Relaxed structures: Al2Cu

Biaxial strain was applied to Al2Cu in the (11-20) plane. Positive strain is tensile. Indices refer to the conventional cell of the ordered crystal (P-3m1). On the cubic axes of the simpler crystal in which Al and Cu aren't told apart, (11-20) is of the type {110}. The atoms and the rest of the lattice relaxed, so that the only stress is the imposed one.

Al2Cu (P-3m1), +1.5% biaxial strain in the (11-20) plane, relaxed in PBEsol (VASP):
{"group": "C2/m", "cell": {"a": 4.997, "b": 2.804, "c": 6.255, "beta": 90.0}, "sites": [["Al", "4i", 0.1684, 0.5, 0.6844], ["Cu", "2a", 0, 0, 0]]}

Al2Cu (P-3m1), +3% biaxial strain in the (11-20) plane, relaxed in PBEsol (VASP):
{"group": "C2/m", "cell": {"a": 5.07, "b": 2.766, "c": 6.348, "beta": 90.0}, "sites": [["Al", "4i", 0.1701, 0.5, 0.6847], ["Cu", "2a", 0, 0, 0]]}

Al2Cu (P-3m1), +4.5% biaxial strain in the (11-20) plane, relaxed in PBEsol (VASP):
{"group": "C2/m", "cell": {"a": 5.144, "b": 2.737, "c": 6.44, "beta": 90.0}, "sites": [["Al", "4i", 0.1709, 0.5, 0.6857], ["Cu", "2a", 0, 0, 0]]}

Al2Cu (P-3m1), +4.5% biaxial strain in the (11-20) plane, other dimensions held, relaxed in PBEsol (VASP):
{"group": "C2/m", "cell": {"a": 5.144, "b": 2.842, "c": 6.44, "beta": 90.0}, "sites": [["Al", "4i", 0.1692, 0.5, 0.6862], ["Cu", "2a", 0, 0, 0]]}
